Relaxed structures: PbOsO3

One point defect at a time was put into PbOsO3: Os vacancy; Pb vacancy; Os interstitial. The perfect cell has 40 atoms. Its lattice was held, and the atoms relaxed.

PbOsO3 (I41/amd), relaxed in r2SCAN:
{"group": "I4_1/amd", "origin": 2, "cell": {"a": 7.291, "c": 10.311}, "sites": [["O", "8e", 0, 0.25, 0.182], ["O", "16g", 0.1938, 0.0562, 0.375], ["Os", "8d", 0, 0, 0.5], ["Pb", "8c", 0, 0, 0]]}

PbOsO3 (I41/amd), relaxed in PBEsol:
{"group": "I4_1/amd", "origin": 2, "cell": {"a": 7.264, "c": 10.273}, "sites": [["O", "8e", 0, 0.25, 0.1819], ["O", "16g", 0.1941, 0.0559, 0.375], ["Os", "8d", 0, 0, 0.5], ["Pb", "8c", 0, 0, 0]]}

A neutral Os vacancy in PbOsO3 (I41/amd), 40-atom cell, relaxed in r2SCAN:
{"group": "P2/m", "cell": {"a": 7.291, "b": 7.291, "c": 10.311, "beta": 90.0}, "sites": [["O", "2m", 0.2263, 0, 0.5882], ["O", "2m", 0.2568, 0, 0.1824], ["O", "2n", 0.2346, 0.5, 0.3167], ["O", "2n", 0.253, 0.5, 0.9356], ["O", "4o", 0.0661, 0.308, 0.1234], ["O", "4o", 0.0745, 0.1969, 0.3845], ["O", "4o", 0.4439, 0.3038, 0.1217], ["O", "4o", 0.4458, 0.2172, 0.3629], ["Os", "1b", 0, 0.5, 0], ["Os", "1c", 0, 0, 0.5], ["Os", "1e", 0.5, 0.5, 0], ["Os", "4o", 0.2519, 0.2504, 0.2511], ["Pb", "1a", 0, 0, 0], ["Pb", "1d", 0.5, 0, 0], ["Pb", "1f", 0, 0.5, 0.5], ["Pb", "1h", 0.5, 0.5, 0.5], ["Pb", "4o", 0.2682, 0.241, 0.734]]}

A neutral Os vacancy in PbOsO3 (I41/amd), 40-atom cell, relaxed in PBEsol:
{"group": "P2/m", "cell": {"a": 7.264, "b": 7.264, "c": 10.273, "beta": 90.0}, "sites": [["O", "2m", 0.2265, 0, 0.5897], ["O", "2m", 0.2579, 0, 0.1833], ["O", "2n", 0.2353, 0.5, 0.316], ["O", "2n", 0.2523, 0.5, 0.9354], ["O", "4o", 0.0642, 0.3068, 0.1232], ["O", "4o", 0.0753, 0.197, 0.3848], ["O", "4o", 0.4439, 0.3035, 0.1216], ["O", "4o", 0.4479, 0.2176, 0.3639], ["Os", "1b", 0, 0.5, 0], ["Os", "1c", 0, 0, 0.5], ["Os", "1e", 0.5, 0.5, 0], ["Os", "4o", 0.2532, 0.2505, 0.2513], ["Pb", "1a", 0, 0, 0], ["Pb", "1d", 0.5, 0, 0], ["Pb", "1f", 0, 0.5, 0.5], ["Pb", "1h", 0.5, 0.5, 0.5], ["Pb", "4o", 0.2654, 0.2421, 0.7354]]}

A neutral Pb vacancy in PbOsO3 (I41/amd), 40-atom cell, relaxed in r2SCAN:
{"group": "P2/m", "cell": {"a": 7.291, "b": 7.291, "c": 10.311, "beta": 90.0}, "sites": [["O", "2m", 0.2407, 0, 0.1895], ["O", "2m", 0.2497, 0, 0.5636], ["O", "2n", 0.2488, 0.5, 0.9302], ["O", "2n", 0.2497, 0.5, 0.3195], ["O", "4o", 0.0565, 0.1961, 0.3751], ["O", "4o", 0.0597, 0.3072, 0.1231], ["O", "4o", 0.4459, 0.3147, 0.1289], ["O", "4o", 0.4462, 0.1933, 0.3736], ["Os", "1b", 0, 0.5, 0], ["Os", "1c", 0, 0, 0.5], ["Os", "1e", 0.5, 0.5, 0], ["Os", "1g", 0.5, 0, 0.5], ["Os", "4o", 0.2511, 0.2482, 0.2485], ["Pb", "1a", 0, 0, 0], ["Pb", "1f", 0, 0.5, 0.5], ["Pb", "1h", 0.5, 0.5, 0.5], ["Pb", "4o", 0.2579, 0.2447, 0.7586]]}

A neutral Pb vacancy in PbOsO3 (I41/amd), 40-atom cell, relaxed in PBEsol:
{"group": "P2/m", "cell": {"a": 7.264, "b": 7.264, "c": 10.273, "beta": 90.0}, "sites": [["O", "2m", 0.239, 0, 0.1882], ["O", "2m", 0.2499, 0, 0.5653], ["O", "2n", 0.249, 0.5, 0.9312], ["O", "2n", 0.2496, 0.5, 0.3198], ["O", "4o", 0.0565, 0.1961, 0.3753], ["O", "4o", 0.0586, 0.3069, 0.1235], ["O", "4o", 0.4458, 0.1931, 0.3739], ["O", "4o", 0.4464, 0.3147, 0.1294], ["Os", "1b", 0, 0.5, 0], ["Os", "1c", 0, 0, 0.5], ["Os", "1e", 0.5, 0.5, 0], ["Os", "1g", 0.5, 0, 0.5], ["Os", "4o", 0.2513, 0.2484, 0.2484], ["Pb", "1a", 0, 0, 0], ["Pb", "1f", 0, 0.5, 0.5], ["Pb", "1h", 0.5, 0.5, 0.5], ["Pb", "4o", 0.256, 0.2457, 0.7565]]}

A neutral Os interstitial in PbOsO3 (I41/amd), 40-atom cell, relaxed in r2SCAN:
41
Lattice="-5.1555 -5.1555 0 -5.1555 5.1555 0 0 0 -10.3109" pbc="T T T"
O -2.575 -2.575 -9.879
Os -3.859 -3.859 -9.056
Os -1.279 -1.279 -9.096
Pb -3.872 1.284 -9.052
Pb -6.446 -1.29 -9.012
O -5.153 -5.153 -8.489
O -4.531 -2.574 -7.76
O -2.602 -0.616 -7.838
O -7.73 0.625 -7.76
O -5.772 2.553 -7.838
O -5.125 0.03 -7.106
Pb -6.437 -3.721 -6.583
Pb -8.876 -1.282 -6.583
Os -3.854 -1.268 -6.49
Os -6.423 1.301 -6.49
O -2.481 -2.481 -5.694
Os -1.032 -1.032 -5.336
O -5.148 -2.038 -5.216
O -7.193 0.007 -5.216
O -2.945 -0.005 -5.231
O -5.161 2.21 -5.231
O -7.695 -2.54 -4.663
Pb -4.247 -4.247 -4.03
Os -6.407 -1.251 -3.921
Os -3.816 1.339 -3.917
O -5.117 0.039 -3.359
Pb -1.57 -1.57 -2.913
O -5.732 -2.536 -2.597
O -7.692 -0.576 -2.597
O -2.575 0.669 -2.607
O -4.486 2.58 -2.607
O -0.023 -0.023 -1.965
Os -6.455 -3.82 -1.305
Os -8.976 -1.299 -1.305
Pb -4.053 -1.258 -1.134
Pb -6.414 1.102 -1.134
O -7.697 -2.542 -0.543
O -5.135 -3.108 -0.037
O -8.263 0.02 -0.037
O -2.053 0.02 -0.048
O -5.136 3.103 -0.048

A neutral Os interstitial in PbOsO3 (I41/amd), 40-atom cell, relaxed in PBEsol:
41
Lattice="-5.1367 -5.1367 0 -5.1367 5.1367 0 0 0 -10.2734" pbc="T T T"
O -2.563 -2.563 -9.84
Os -1.276 -1.276 -9.068
Os -3.839 -3.839 -9.031
Pb -6.422 -1.285 -8.973
Pb -3.849 1.288 -9.009
O -5.13 -5.13 -8.443
O -2.584 -0.609 -7.805
O -5.746 2.553 -7.805
O -4.514 -2.559 -7.735
O -7.696 0.623 -7.735
O -5.097 0.04 -7.085
Pb -6.413 -3.717 -6.586
Pb -8.854 -1.277 -6.586
Os -3.834 -1.263 -6.461
Os -6.4 1.302 -6.461
O -2.492 -2.492 -5.654
Os -1.036 -1.036 -5.311
O -5.128 -2.024 -5.199
O -7.161 0.008 -5.199
O -2.935 -0.01 -5.2
O -5.147 2.202 -5.2
O -7.667 -2.53 -4.646
Pb -4.251 -4.251 -4.037
Os -6.387 -1.25 -3.913
Os -3.801 1.336 -3.908
O -5.099 0.037 -3.324
Pb -1.588 -1.588 -2.893
O -5.706 -2.528 -2.592
O -7.665 -0.569 -2.592
O -2.57 0.664 -2.596
O -4.473 2.567 -2.596
O -0.019 -0.019 -1.953
Os -6.428 -3.807 -1.304
Os -8.944 -1.291 -1.304
Pb -4.051 -1.227 -1.136
Pb -6.364 1.086 -1.136
O -7.664 -2.527 -0.541
O -5.117 -3.099 -0.038
O -8.236 0.02 -0.038
O -2.04 0.02 -0.05
O -5.116 3.096 -0.05
